SrNiAuZn2 (Cmcm)

This crystal was built from SrAu2Zn2 (I4/mmm) by replacing 50% of the Au by Ni in an ordered pattern.

Our DFT code relaxed the cell in r2SCAN, with our DFT code's soft PAW datasets, plane waves to 500 eV, Gaussian smearing of 0.1 eV. A copy was also relaxed with the hybrid HSE06 (our DFT code) and PBEsol (our DFT code).

Computing times, on virtual CPUs of a shared AMD EPYC server
Method | k-points | One run
r2SCAN (our DFT code) | 5×5×5 | 58 s on 1 CPU
PBEsol (our DFT code) | 5×5×5 | 36 s on 1 CPU
r2SCAN+rVV10 (our DFT code) | 5×5×5 | 42 s on 1 CPU
HSE06 (our DFT code) | 5×5×5 | 96 s on 4 CPUs
HSEsol (our DFT code) | 5×5×5 | 99 s on 4 CPUs
PBEsol+DMFT (w2dynamics) | 6×6×6 | not given
One run is the wall time to compute the 10-atom cell from scratch, at fixed geometry with those k-points, plus any analysis of its bands, orbitals and charges, which differs between methods. DMFT's k-points and times are for primitive cells, which can have fewer atoms, and one run covers its bands and all the iterations of its loop.

The properties listed below are for a state with no moment on Ni. HSE06 tends to make a metal's bands too wide and its moments too large, so a GGA is often nearer to measurement. The density of states is a broadened average over interpolated bands, and can be 20% or more from the value at the Fermi level itself.

The crystal is orthorhombic (Cmcm). Its primitive cell in JSON:
{"lattice_angstrom": [[4.3326, 4.3326, 0.0], [4.2447, -4.2447, 0.0], [-2.1663, -2.1663, -5.2602]], "species": ["Zn", "Zn", "Zn", "Zn", "Sr", "Sr", "Ni", "Ni", "Au", "Au"], "fractional": [[0.033, 0.75, 0.5], [0.467, 0.25, 0.5], [0.467, 0.75, 0.5], [0.033, 0.25, 0.5], [0.991, 0.0, 0.9821], [0.509, 0.5, 0.0179], [0.1201, 0.5, 0.2401], [0.3799, 0.0, 0.7599], [0.6226, 0.0, 0.2452], [0.8774, 0.5, 0.7548]]}

At 0 K, r2SCAN finds no imaginary vibration at the zone centre.

Formation energy (eV/atom): r2SCAN gives −0.355, HSE06 gives −0.318, PBEsol gives −0.321
Volume per atom (Å³): r2SCAN gives 19.35, HSE06 gives 19.88, PBEsol gives 18.89
Bulk modulus (GPa): PBEsol gives 80
Density of states within 0.4 eV of E_F (states/eV per atom): r2SCAN gives 0.50, HSE06 gives 0.40, PBEsol gives 0.51
Shear modulus (GPa): PBEsol gives 21

It has no band gap in r2SCAN. It has none in HSE06 or HSEsol either. BEEF-vdW in the program VASP disagrees on the bulk modulus, giving 58 GPa. Dynamical mean-field theory (PBEsol+DMFT in w2dynamics; U = 8.5 eV and J = 0.93 eV on Ni d) describes the paramagnet at 600 K. Such results depend on U and J. The paramagnet is a Fermi liquid. It has a mass enhancement of 1.1 and no large unscreened d moment.